Relaxed structures: SrCaZn2Cl8

Shear strain was applied to SrCaZn2Cl8 between [001] and [110]. The strain is the decrease of the right angle between them, in hundredths of a radian. Only the atoms relaxed in the strained cells.

SrCaZn2Cl8 (I-4), +1.8% shear strain between [001] and [110], relaxed in r2SCAN:
12
Lattice="0.0409 4.5435 4.5435 -0.0409 -4.5435 4.5435 7.131 4.6073 0" pbc="T T T"
Cl 2.447 1.842 0.322
Cl 4.691 4.264 1.829
Zn 3.565 2.317 2.262
Cl 1.195 -0.456 2.653
Cl 4.666 0.361 2.717
Cl 5.952 6.49 4.062
Cl 2.459 2.731 4.227
Sr 7.171 9.139 4.54
Zn 0 -0.014 4.553
Cl 5.926 2.709 5.009
Cl 1.189 0.491 6.435
Ca 3.567 2.315 6.827

SrCaZn2Cl8 (I-4), +1.8% shear strain between [001] and [110], relaxed in PBEsol:
12
Lattice="0.0405 4.4968 4.4968 -0.0405 -4.4968 4.4968 7.0525 4.5599 0" pbc="T T T"
Cl 2.405 1.824 0.312
Cl 4.654 4.226 1.812
Zn 3.526 2.293 2.238
Cl 1.195 -0.449 2.619
Cl 4.628 0.35 2.688
Cl 5.872 6.43 4.022
Cl 2.419 2.7 4.189
Zn 0 -0.014 4.508
Sr 7.092 9.046 4.493
Cl 5.845 2.674 4.956
Cl 1.192 0.484 6.376
Ca 3.528 2.291 6.756

SrCaZn2Cl8 (I-4), +3.6% shear strain between [001] and [110], relaxed in r2SCAN:
12
Lattice="0.0818 4.5435 4.5435 -0.0818 -4.5435 4.5435 7.1719 4.671 0" pbc="T T T"
Cl 2.462 1.859 0.323
Cl 4.725 4.304 1.831
Zn 3.584 2.363 2.252
Cl 1.196 -0.438 2.653
Cl 4.673 0.402 2.718
Cl 6.006 6.545 4.055
Cl 2.487 2.744 4.23
Sr 7.25 9.191 4.535
Zn 0.001 -0.028 4.563
Cl 5.953 2.765 5.001
Cl 1.185 0.505 6.436
Ca 3.592 2.359 6.838

SrCaZn2Cl8 (I-4), +3.6% shear strain between [001] and [110], relaxed in PBEsol:
12
Lattice="0.0809 4.4968 4.4968 -0.0809 -4.4968 4.4968 7.093 4.623 0" pbc="T T T"
Cl 2.42 1.84 0.313
Cl 4.688 4.266 1.814
Zn 3.544 2.339 2.227
Cl 1.195 -0.429 2.619
Cl 4.634 0.391 2.688
Cl 5.926 6.485 4.017
Cl 2.447 2.713 4.192
Zn 0.001 -0.029 4.518
Sr 7.17 9.097 4.489
Cl 5.872 2.73 4.948
Cl 1.189 0.499 6.378
Ca 3.552 2.334 6.766

SrCaZn2Cl8 (I-4), +5.4% shear strain between [001] and [110], relaxed in r2SCAN:
12
Lattice="0.1228 4.5435 4.5435 -0.1228 -4.5435 4.5435 7.2128 4.7348 0" pbc="T T T"
Cl 2.479 1.877 0.324
Cl 4.758 4.344 1.833
Zn 3.601 2.409 2.243
Cl 1.196 -0.418 2.652
Cl 4.681 0.444 2.717
Cl 6.06 6.599 4.05
Cl 2.515 2.757 4.235
Sr 7.327 9.242 4.531
Zn 0.002 -0.044 4.572
Cl 5.981 2.821 4.991
Cl 1.18 0.517 6.438
Ca 3.62 2.405 6.849

SrCaZn2Cl8 (I-4), +5.4% shear strain between [001] and [110], relaxed in PBEsol:
12
Lattice="0.1214 4.4968 4.4968 -0.1214 -4.4968 4.4968 7.1335 4.6861 0" pbc="T T T"
Cl 2.436 1.856 0.312
Cl 4.721 4.306 1.818
Zn 3.561 2.386 2.216
Cl 1.195 -0.408 2.618
Cl 4.641 0.432 2.687
Cl 5.98 6.539 4.013
Cl 2.476 2.724 4.196
Zn 0.003 -0.044 4.529
Sr 7.247 9.148 4.485
Cl 5.898 2.785 4.939
Cl 1.185 0.511 6.38
Ca 3.579 2.379 6.776
